Triclinic Ta4O5S5 from first principles

Ta4O5S5 was derived from Nb4O5S5 (P-1; itself made from Ta2O5 by substitution) by replacing Nb by Ta.

Method
PBEsol: plane-wave DFT (VASP), gave the structure
SevenNet-0: machine-learned potential, relaxed for itself

Computing times, on virtual CPUs of a shared server
Method | k-points | One run
PBEsol (VASP) | 8×6×4 | 4.9 min on 16 CPUs
r2SCAN (VASP) | 8×6×4 | 12 min on 16 CPUs
SevenNet-0 | n/a | under 1 s on 1 CPU
One run is the wall time to compute the 14-atom cell from scratch, at fixed geometry with those k-points, plus any analysis of its bands, orbitals and charges, which differs between methods.

The cell's proportions changed by 26% as it relaxed. A machine-learned potential finds that this structure, once disturbed, distorts and gains at least 134 meV per atom. The density of states is a broadened average over interpolated bands, and can be 20% or more from the value at the Fermi level itself. The formation energy's elemental references include the S8 molecule.

Structure
The crystal is triclinic (P-1). Its primitive cell in POSCAR format:
Ta4O5S5
1.0
5.9938 0.6442 -0.7674
3.7463 5.7921 -0.7057
1.612 0.1462 9.8773
O S Ta
5 5 4
Direct
0 0 0
0.2257 0.1185 0.1785
0.5 0.5 0
0 0.5 0
0.7743 0.8815 0.8215
0.6345 0.4649 0.2771
0 0.5 0.5
0.5 0 0.5
0 0 0.5
0.3655 0.5351 0.7229
0.8807 0.3156 0.068
0.1088 0.1873 0.3611
0.8912 0.8127 0.6389
0.1193 0.6844 0.932

Stability
At 0 K, SevenNet-0 finds it unstable, with imaginary vibration at the zone centre (down to 110i cm⁻¹).

Properties
Property | Method and value
Formation energy (eV/atom) | PBEsol gives −1.591, SevenNet-0 gives −1.663
Volume per atom (Å³) | PBEsol gives 23.26, SevenNet-0 gives 23.49
Bulk modulus (GPa) | SevenNet-0 gives 40
Density of states within 0.4 eV of E_F (states/eV per atom) | PBEsol gives 0.18

It has no band gap in PBEsol, and the states at the Fermi level are mainly Ta d and S p.